Relaxed structures: CaNi5Al7

One point defect at a time was put into CaNi5Al7: Al vacancy (next to 8 Al, 1 Ca and 5 Ni); Al-on-Ni antisite (next to 6 Al and 4 Ni). The perfect cell has 26 atoms. Its lattice was held, and the atoms relaxed.

A neutral Al vacancy (next to 8 Al, 1 Ca and 5 Ni) in CaNi5Al7 (Imm2), 26-atom cell, relaxed in r2SCAN:
25
Lattice="2.4832 4.2968 -4.2154 2.4832 4.2968 4.2154 7.4497 -4.2968 -4.2154" pbc="T T T"
Ni 8.644 2.049 -6.217
Al 4.959 2.519 -4.285
Al 9.946 2.474 -4.272
Ca 7.456 -4.104 -4.225
Ca 7.448 4.281 -4.223
Al 7.401 1.189 -4.03
Al 4.99 -0.018 -2.829
Al 9.917 -0.016 -2.835
Al 9.931 4.233 -2.271
Al 4.965 4.315 -2.282
Ni 8.67 2.159 -2.185
Ni 11.192 2.194 -2.173
Ni 3.75 2.228 -2.098
Ni 6.188 2.21 -2.099
Ni 8.704 6.339 -2.073
Ni 6.199 6.382 -2.094
Ni 3.749 6.401 -2.05
Ni 2.499 0.008 -1.916
Ni 7.435 -0.018 -1.833
Al 2.482 4.293 -1.301
Al 7.45 4.282 -1.282
Al 2.471 1.882 -0.065
Al 7.466 1.864 -0.047
Al 5.001 5.665 0.134
Al 4.979 2.981 0.168

A neutral Al vacancy (next to 8 Al, 1 Ca and 5 Ni) in CaNi5Al7 (Imm2), 26-atom cell, relaxed in PBEsol:
25
Lattice="2.4823 4.285 -4.2034 2.4823 4.285 4.2034 7.4469 -4.2849 -4.2034" pbc="T T T"
Ni 8.646 2.042 -6.205
Al 4.957 2.538 -4.278
Al 9.943 2.491 -4.264
Ca 7.453 -4.086 -4.207
Ca 7.446 4.271 -4.204
Al 7.398 1.196 -4.022
Al 4.996 -0.023 -2.806
Al 9.903 -0.022 -2.813
Al 9.926 4.218 -2.252
Al 4.964 4.304 -2.274
Ni 8.67 2.148 -2.179
Ni 11.185 2.181 -2.168
Ni 3.749 2.22 -2.09
Ni 6.186 2.203 -2.091
Ni 8.701 6.321 -2.068
Ni 3.743 6.38 -2.05
Ni 6.197 6.365 -2.089
Ni 2.5 0.009 -1.919
Ni 7.43 -0.018 -1.833
Al 2.479 4.278 -1.299
Al 7.449 4.269 -1.278
Al 2.463 1.859 -0.07
Al 7.471 1.84 -0.049
Al 5.001 5.664 0.13
Al 4.978 2.963 0.164

A neutral Al-on-Ni antisite (next to 6 Al and 4 Ni) in CaNi5Al7 (Imm2), 26-atom cell, relaxed in r2SCAN:
26
Lattice="2.4832 4.2968 -4.2154 2.4832 4.2968 4.2154 7.4497 -4.2968 -4.2154" pbc="T T T"
Ni 8.69 -2.08 -6.299
Ni 8.692 2.149 -6.298
Al 9.917 -0.005 -5.486
Al 4.965 2.519 -4.269
Al 7.477 -1.349 -4.187
Al 7.422 1.349 -4.187
Al 9.931 2.358 -4.197
Ca 2.486 4.294 -4.197
Ca 7.447 4.3 -4.197
Al 4.818 0.031 -2.838
Al 4.966 4.297 -2.251
Al 9.933 4.297 -2.327
Ni 8.691 2.148 -2.083
Ni 3.735 2.23 -2.083
Ni 6.198 2.153 -2.093
Ni 3.735 6.44 -2.093
Ni 6.198 6.363 -2.083
Ni 8.692 6.377 -2.083
Ni 2.483 0 -1.901
Al 7.45 0 -1.878
Al 7.465 4.301 -1.271
Al 2.485 1.777 -0.053
Al 7.451 1.939 0.018
Al 4.944 2.964 0.153
Al 4.988 5.629 0.153
Al 2.631 4.265 1.378

A neutral Al-on-Ni antisite (next to 6 Al and 4 Ni) in CaNi5Al7 (Imm2), 26-atom cell, relaxed in PBEsol:
26
Lattice="2.4823 4.285 -4.2034 2.4823 4.285 4.2034 7.4469 -4.2849 -4.2034" pbc="T T T"
Ca 9.925 -0.003 -8.385
Ni 8.687 -2.074 -6.28
Ni 8.689 2.143 -6.28
Al 9.912 -0.006 -5.475
Al 4.963 2.541 -4.262
Al 7.478 -1.356 -4.174
Al 7.416 1.356 -4.174
Al 9.928 2.355 -4.186
Ca 7.452 4.288 -4.181
Al 4.815 0.034 -2.817
Al 9.929 4.285 -2.327
Al 4.965 4.285 -2.242
Ni 6.195 2.147 -2.088
Ni 8.688 2.142 -2.077
Ni 3.734 2.226 -2.077
Ni 6.195 6.344 -2.077
Ni 3.734 6.423 -2.088
Ni 8.689 6.359 -2.077
Ni 2.482 0 -1.905
Al 7.447 0 -1.868
Al 7.464 4.291 -1.272
Al 2.484 1.744 -0.059
Al 7.449 1.93 0.018
Al 4.939 2.945 0.151
Al 4.991 5.625 0.151
Al 2.632 4.251 1.387
